Crystal record: Hf2Ti3Mo3N8 (Pm)

The starting structure is that of TiN (Fm-3m), with 3/8 of the Ti replaced by Mo and 1/4 of the Ti replaced by Hf in one ordered arrangement.

PBE: plane-wave DFT (VASP), gave the structure
PET-MAD-S 1.6: machine-learned potential, relaxed for itself

Computing times, on virtual CPUs of a shared server
Method | k-points | One run
PBE (VASP) | 5×10×4 | 2.4 min on 8 CPUs
PET-MAD-S 1.6 | n/a | under 1 s on 1 CPU
One run is the wall time to compute the 16-atom cell from scratch, at fixed geometry with those k-points, plus any analysis of its bands, orbitals and charges, which differs between methods.

A machine-learned potential finds that this structure, once disturbed, distorts and gains at least 15 meV per atom. The density of states is a broadened average over interpolated bands, and can be 20% or more from the value at the Fermi level itself. The k-mesh alone can make changes of about 3% in the density of states, so its trend here is hardly resolved.

The crystal is monoclinic (Pm). Its primitive cell in POSCAR format:
Hf2Ti3Mo3N8
1.0
-0.0219 0 -6.0874
0 3.0485 0
9.0484 0 0.002
N Ti Mo Hf
8 3 3 2
Direct
0.9954 0 0.2271
0.2464 0.5 0.4968
0.0008 0 0.7084
0.4998 0 0.7589
0.2524 0.5 0.0066
0.7462 0.5 0.0099
0.5092 0 0.2545
0.744 0.5 0.5012
0.9921 0 0.9974
0.5068 0 0.988
0.7635 0.5 0.2602
0.9873 0 0.4746
0.2266 0.5 0.7776
0.7809 0.5 0.776
0.2508 0.5 0.2448
0.498 0 0.5179

Formation energy (eV/atom): PBE gives −1.163, PET-MAD-S 1.6 gives −1.351
Volume per atom (Å³): PBE gives 10.49, PET-MAD-S 1.6 gives 10.37
Bulk modulus (GPa): PET-MAD-S 1.6 gives 270
Density of states within 0.4 eV of E_F (states/eV per atom): PBE gives 0.37

It has no band gap in PBE, and the states at the Fermi level are mainly Mo d and Ti d.

At 0 K, PET-MAD-S 1.6 finds it unstable, with imaginary vibration in a supercell of 32 atoms (down to 196i cm⁻¹).